Relaxed structures: ScSe

Films of ScSe with (11-20) faces were cut to different thicknesses. Each has the bulk's composition, and bare surfaces. The in-plane lattice was held at the bulk's, and all atoms relaxed.

ScSe (P63/mmc), relaxed in vdW-DF-cx (VASP):
{"group": "P6_3/mmc", "cell": {"a": 3.745, "c": 6.626}, "sites": [["Sc", "2a", 0, 0, 0], ["Se", "2c", "1/3", "2/3", 0.25]]}

ScSe (P63/mmc), relaxed in LDA (CP2K):
{"group": "P6_3/mmc", "cell": {"a": 3.693, "c": 6.552}, "sites": [["Sc", "2a", 0, 0, 0], ["Se", "2c", "1/3", "2/3", 0.25]]}

The (11-20) surface of ScSe (P63/mmc), 3.7 Å film, relaxed in PBEsol (GPAW):
8
Lattice="6.6038 0 0 0 6.4518 0 0 0 14.866" pbc="T T F"
Se 4.953 1.613 6.204
Se 1.651 4.839 6.204
Sc 0 0 7.433
Sc 3.302 0 7.433
Sc 0 3.226 7.433
Sc 3.302 3.226 7.433
Se 1.651 1.613 8.662
Se 4.953 4.839 8.662

The (11-20) surface of ScSe (P63/mmc), 3.7 Å film, relaxed in vdW-DF-cx (VASP):
8
Lattice="6.6261 0 0 0 6.4864 0 0 0 14.866" pbc="T T F"
Se 4.97 1.622 6.186
Se 1.657 4.865 6.186
Sc 0 0 7.433
Sc 3.313 0 7.433
Sc 0 3.243 7.433
Sc 3.313 3.243 7.433
Se 1.657 1.622 8.68
Se 4.97 4.865 8.68

The (11-20) surface of ScSe (P63/mmc), 3.7 Å film, relaxed in LDA (CP2K):
8
Lattice="6.5524 0 0 0 6.3969 0 0 0 14.866" pbc="T T F"
Se 4.914 1.599 6.22
Se 1.638 4.798 6.22
Sc 0 0 7.433
Sc 3.276 0 7.433
Sc 0 3.198 7.433
Sc 3.276 3.198 7.433
Se 1.638 1.599 8.646
Se 4.914 4.798 8.646

The (11-20) surface of ScSe (P63/mmc), 7.5 Å film, relaxed in PBEsol (GPAW):
16
Lattice="6.6038 0 0 0 6.4518 0 0 0 18.5979" pbc="T T F"
Se 4.953 1.238 6.327
Se 1.651 5.214 6.327
Sc 0 3.226 6.863
Sc 3.302 3.226 6.863
Sc 0 0 8.163
Sc 3.302 0 8.163
Se 1.651 2.125 8.536
Se 4.953 4.326 8.536
Se 4.953 1.101 10.062
Se 1.651 5.351 10.062
Sc 0 3.226 10.434
Sc 3.302 3.226 10.434
Sc 0 0 11.735
Sc 3.302 0 11.735
Se 1.651 1.988 12.271
Se 4.953 4.464 12.271

The (11-20) surface of ScSe (P63/mmc), 7.5 Å film, relaxed in vdW-DF-cx (VASP):
16
Lattice="6.6261 0 0 0 6.4864 0 0 0 18.5979" pbc="T T F"
Se 4.97 1.237 6.306
Se 1.657 5.25 6.306
Sc 0 3.243 6.841
Sc 3.313 3.243 6.841
Sc 0 0 8.157
Sc 3.313 0 8.157
Se 1.657 2.138 8.529
Se 4.97 4.348 8.529
Se 4.97 1.105 10.069
Se 1.657 5.381 10.069
Sc 0 3.243 10.441
Sc 3.313 3.243 10.441
Sc 0 0 11.757
Sc 3.313 0 11.757
Se 1.657 2.006 12.292
Se 4.97 4.48 12.292

The (11-20) surface of ScSe (P63/mmc), 7.5 Å film, relaxed in LDA (CP2K):
16
Lattice="6.5524 0 0 0 6.3969 0 0 0 18.5979" pbc="T T F"
Se 4.914 1.219 6.371
Se 1.638 5.178 6.371
Sc 0 3.198 6.87
Sc 3.276 3.198 6.87
Sc 0 0 8.182
Sc 3.276 0 8.182
Se 1.638 2.107 8.527
Se 4.914 4.289 8.527
Se 4.914 1.091 10.071
Se 1.638 5.306 10.071
Sc 0 3.198 10.416
Sc 3.276 3.198 10.416
Sc 0 0 11.728
Sc 3.276 0 11.728
Se 1.638 1.98 12.227
Se 4.914 4.417 12.227
